Crystal record: PtCdAg2 (P-6m2)

PtCdAg2 was built from PtAuAg2 (P-6m2) by replacing Au by Cd.

How was it computed?
Structure relaxed by r2SCAN in our DFT code. Relaxed separately: PBEsol (our DFT code).

Computing times, on virtual CPUs of a shared AMD EPYC server
Method | k-points | One run
r2SCAN (our DFT code) | 15×15×4 | 44 s on 1 CPU
PBEsol (our DFT code) | 15×15×4 | 28 s on 1 CPU
r2SCAN+SOC (VASP) | 15×15×4 | not given
HSE06 (our DFT code) | 12×12×3 | 38 s on 4 CPUs
RPA@r2SCAN (VASP) | n/a | not given
One run is the wall time to compute the 4-atom cell from scratch, at fixed geometry with those k-points, plus any analysis of its bands, orbitals and charges, which differs between methods. The RPA's time for a cell covers about twenty starts of its program, on the primitive cell and several k-meshes, which count as one run.

The plasma energy is the unscreened one, from the bands' slopes on the Fermi surface, which was sampled on a fine grid of its own, and not on the k-mesh. It is not the plasmon's energy, which is shifted by transitions between bands. Among metals that have been measured, Drude fits to optical data mostly come within 10% of such values for simple and noble metals. They are up to about 40% lower for transition metals and their compounds, and lower still for strongly correlated ones. The mean over directions is a root mean square. Spin-orbit coupling can matter with Pt: in tests on metals with 5d elements, it lowered the plasma energy by 5% typically and 17% at most. The resistivity is only the part that phonons cause in a perfect, ordered crystal, by the Boltzmann equation with harmonic phonons and no thermal expansion. In tests, half of 74 compounds measured 1.1 to 2 times r2SCAN's value, or 1.2 to 2.1 times PBEsol's, in part from their defects. A quarter measured more, carbides often several times as much, and a few about a third less than was computed. Spin-orbit coupling is left out, and can matter with Pt: in tests with Ta, W, Re, Ir and Pt, leaving it out put the resistivity 4 to 36% low. The mean over directions is the inverse of the mean conductivity, and is near a polycrystal's value.

Where are the atoms?
The crystal is hexagonal (P-6m2). Its primitive cell in POSCAR format:
PtCdAg2
1.0
2.8779 0 0
-1.4389 2.4923 0
0 0 9.5975
Ag Pt Cd
2 1 1
Direct
0.3333 0.6667 0.2426
0.3333 0.6667 0.7574
0 0 0
0.6667 0.3333 0.5

What does the calculation predict?
Property | r2SCAN | PBEsol
Formation energy (eV/atom) | −0.028 | −0.018
Volume per atom (Å³) | 17.21 | 16.68
Resistivity from phonons at 300 K (mean over directions), in μΩ cm | 5.69 | 5.50
Drude plasma energy (mean over directions), in eV | 6.90 | 6.78

It has no band gap in r2SCAN. It has none in HSE06 either. With denser meshes of phonons and over the Fermi surface, r2SCAN gives a resistivity from phonons at 300 K (mean over directions) of 5.20 μΩ cm.

What is known of its stability?
At 0 K, r2SCAN finds no imaginary vibration in a supercell of 200 atoms. The RPA's numerical error is about 5 meV per atom in a crystal with a clear gap and 15 in one without, or at times three times that, so it doesn't resolve smaller differences. In RPA@r2SCAN (VASP), at the r2SCAN geometry, this crystal's formation energy from the elements is −0.036 eV/atom.